Fe3Ni3C2 (C2)

The starting structure is that of Ni3N (P6_322), with N replaced by C and half of the Ni replaced by Fe in one ordered arrangement.

Quantum ESPRESSO relaxed the cell in PBEsol, with GBRV 1.5 ultrasoft PBEsol pseudopotentials, cutoffs of 45 Ry for the orbitals and 360 Ry for the density, and Gaussian smearing of 0.1 eV. That geometry also served for r2SCAN (VASP). A copy was also relaxed with the machine-learned potential PET-OMat-S.

Computing times, on virtual CPUs of a shared server
Method | k-points | One run
PBEsol (Quantum ESPRESSO) | 9×9×9 | 5 min on 16 CPUs
r2SCAN (VASP) | 9×9×9 | not given
PET-OMat-S | n/a | under 1 s on 1 CPU
One run is the wall time to compute the 8-atom cell from scratch, at fixed geometry with those k-points, plus any analysis of its bands, orbitals and charges, which differs between methods.

The density of states is a broadened average over interpolated bands, and can be 20% or more from the value at the Fermi level itself. The formation energy's elemental references include diamond-cubic C. The spins were started parallel, and another order may lie lower. The k-mesh alone can make changes of about 3% in the density of states, so its trend here is hardly resolved.

data_Fe3Ni3C2
_symmetry_space_group_name_H-M 'C2'
_symmetry_Int_Tables_number 5
_cell_length_a 7.806
_cell_length_b 4.571
_cell_length_c 4.306
_cell_angle_alpha 90
_cell_angle_beta 90.33
_cell_angle_gamma 90
loop_
_atom_site_label
_atom_site_fract_x
_atom_site_fract_y
_atom_site_fract_z
C1 0.1674 0.4992 0.2515
Fe1 0.1573 0.1634 0.5049
Fe2 0 0.3192 0
Ni1 0.1629 0.8399 0.0081
Ni2 0 0.6759 0.5

At 0 K, PET-OMat-S finds no imaginary vibration in a supercell of 64 atoms. In PBEsol it is unstable against its elements.

Property | PBEsol | PET-OMat-S | r2SCAN
Formation energy (eV/atom) | 0.045 | 0.056 | n/a
Spin moment per atom (μB) | 0.78 | n/a | 0.94
Volume per atom (Å³) | 9.60 | 9.88 | n/a
Bulk modulus (GPa) | n/a | 216 | n/a
Density of states at E_F (states/eV per atom) | 0.77 | n/a | 0.59

It has no band gap in PBEsol, and the states at the Fermi level are mainly Fe d and Ni d.